Crystal record: ScAs2AlN4 (P-42m)

This crystal was built from InGa2AlN4 (P-42m; itself made from Ga3AlN4 by substitution) by replacing In by Sc, then replacing Ga by As.

We optimised the atoms and lattice with plane-wave PBE in Quantum ESPRESSO, keeping the symmetry. For comparison we relaxed it with the machine-learned potential PET-MAD-S 1.6.

Computing times, on virtual CPUs of a shared server
Method | k-points | One run
PBE (Quantum ESPRESSO) | 8×8×8 | 2 min on 4 CPUs
PET-MAD-S 1.6 | n/a | under 1 s on 1 CPU
One run is the wall time to compute the 8-atom cell from scratch, at fixed geometry with those k-points, plus any analysis of its bands, orbitals and charges, which differs between methods.

A machine-learned potential finds that this structure, once disturbed, distorts and gains at least 305 meV per atom. The density of states is a broadened average over interpolated bands, and can be 20% or more from the value at the Fermi level itself.

{"space_group": "P-42m (No. 111)", "abc_angstrom": [5.017, 5.017, 4.389], "angles": [90, 90, 90], "sites": [["N", "4n", 0.2358, 0.7642, 0.2311], ["Al", "1a", 0, 0, 0], ["As", "2f", 0, 0.5, 0.5], ["Sc", "1d", 0.5, 0.5, 0]]}

At 0 K, PET-MAD-S 1.6 finds it unstable, with imaginary vibration at the zone centre (down to 477i cm⁻¹).

Formation energy (eV/atom): PBE gives −0.105, PET-MAD-S 1.6 gives −0.217
Volume per atom (Å³): PBE gives 13.81, PET-MAD-S 1.6 gives 13.48
Density of states at E_F (states/eV per atom): PBE gives 0.22

It has no band gap in PBE.